Relaxed structures: GeSi5N8

One point defect at a time was put into GeSi5N8: N vacancy (site 1 of 8); Si vacancy (site 2 of 5). The perfect cell has 28 atoms. Its lattice was held, and the atoms relaxed.

A neutral N vacancy (site 1 of 8) in GeSi5N8 (Pm), 28-atom cell, spin-polarized, relaxed in PBE (Quantum ESPRESSO):
27
Lattice="0 -5.9138 0 -3.8351 0 -6.703 7.7461 -2.9569 0.0019" pbc="T T T"
N 1.501 -2.957 -6.463
N 1.572 -5.914 -6.405
Si 1.445 -7.4 -5.487
Si 1.445 -4.428 -5.487
Ge -1.637 -4.427 -5.219
Ge -1.637 -1.486 -5.219
N -2.572 -5.914 -4.776
N -2.611 -2.957 -4.651
N 0.045 -4.428 -4.451
N 0.045 -1.486 -4.451
N 2.812 -7.411 -4.401
N 2.812 -4.417 -4.401
Si 3.653 -2.957 -3.973
Si 3.544 -5.914 -3.814
Si 0.22 -4.435 -2.713
Si 0.22 -1.479 -2.713
N 3.94 -2.957 -2.258
N 0.993 -5.914 -2.202
N 1.037 -2.957 -2.211
N 6.378 -7.397 -1.964
N 6.378 -4.431 -1.964
Si 5.559 -5.914 -1.453
Si 5.534 -2.957 -1.508
Si 2.572 -5.914 -1.398
Si 2.505 -2.957 -1.261
N 2.552 -4.453 -0.369
N 2.552 -1.461 -0.369

A neutral Si vacancy (site 2 of 5) in GeSi5N8 (Pm), 28-atom cell, spin-polarized, relaxed in PBE (Quantum ESPRESSO):
27
Lattice="0 -5.9138 0 -3.8351 0 -6.703 7.7461 -2.9569 0.0019" pbc="T T T"
N 1.527 -5.915 -6.485
N 1.527 -2.956 -6.485
Si 1.488 -7.392 -5.533
Si 1.525 -4.435 -5.54
Ge -1.618 -1.478 -5.159
Ge -1.591 -4.435 -5.131
N -2.528 -5.913 -4.669
N -2.528 -2.958 -4.669
N 2.867 -7.392 -4.466
N 0.13 -4.435 -4.515
N 2.891 -4.435 -4.478
N 0.093 -1.478 -4.456
Si 3.649 -5.914 -3.945
Si 3.649 -2.957 -3.945
Si 0.166 -1.478 -2.706
N 1.067 -6.057 -2.167
N 3.879 -5.882 -2.228
N 3.879 -2.989 -2.228
N 1.067 -2.814 -2.167
N 6.188 -7.392 -2.051
N 6.31 -4.435 -2.017
Si 5.497 -5.918 -1.545
Si 5.497 -2.953 -1.545
Si 2.471 -5.912 -1.216
Si 2.471 -2.959 -1.216
N 2.412 -4.435 -0.288
N 2.528 -1.478 -0.264
